LiAsO3 (R-3c)

LiAsO3 was derived from LiNO3 (R-3c) by replacing N by As.

The geometry is from PBEsol (VASP, 520 eV cutoff) under symmetry constraints. Single-point runs followed with G0W0@PBE (VASP) and mBJ (VASP). Values from the machine-learned potential MACE-MPA-0 follow a separate relaxation.

Computing times, on virtual CPUs of a shared server
Method | k-points | One run
PBEsol (VASP) | 7×7×7 | not given
mBJ (VASP) | 7×7×7 | not given
HSE06@PBE (GPAW) | 4×4×4 | 9.5 min on 2 CPUs
G0W0@PBE (VASP) | 3×3×3 | not given
MACE-MPA-0 | n/a | under 1 s on 1 CPU
One run is the wall time to compute the 10-atom cell from scratch, at fixed geometry with those k-points, plus any analysis of its bands, orbitals and charges, which differs between methods.

The G0W0@PBE gap is rough, as its k-mesh is coarse.

The crystal is trigonal, R-3c (No. 167, hexagonal axes), with a = 5.115 Å, c = 14.572 Å. Its sites are Li 6b (0, 0, 0); As 6a (0, 0, 1/4); O 18e (0, 0.6743, 1/4). Li has 6 O at 2.11 Å; As has 3 O at 1.67 Å.

Property | Method and value
Band gap (eV) | PBEsol gives 2.38, G0W0@PBE gives 4.48, mBJ gives 4.35
Formation energy (eV/atom) | PBEsol gives −1.387, MACE-MPA-0 gives −1.456
Volume per atom (Å³) | PBEsol gives 11.01, MACE-MPA-0 gives 11.70
Bulk modulus (GPa) | PBEsol gives 46, MACE-MPA-0 gives 32
Harmonic-mean electron mass (m_e) | PBEsol gives 0.407, mBJ gives 0.619
Long-wavelength refractive index | PBEsol gives 1.97
Shear modulus (GPa) | PBEsol gives 25, MACE-MPA-0 gives 16
Debye temperature from elasticity (K) | PBEsol gives 377, MACE-MPA-0 gives 304
Highest TO phonon at Γ (cm⁻¹) | PBEsol gives 881, MACE-MPA-0 gives 805

In PBEsol the gap is direct; the valence edge is mainly O p. Local-orbital LDA in the program SIESTA disagrees on the volume per atom, giving 10.17 Å³.

At 0 K, PBEsol finds it unstable, with imaginary vibration at the zone centre (down to 28i cm⁻¹).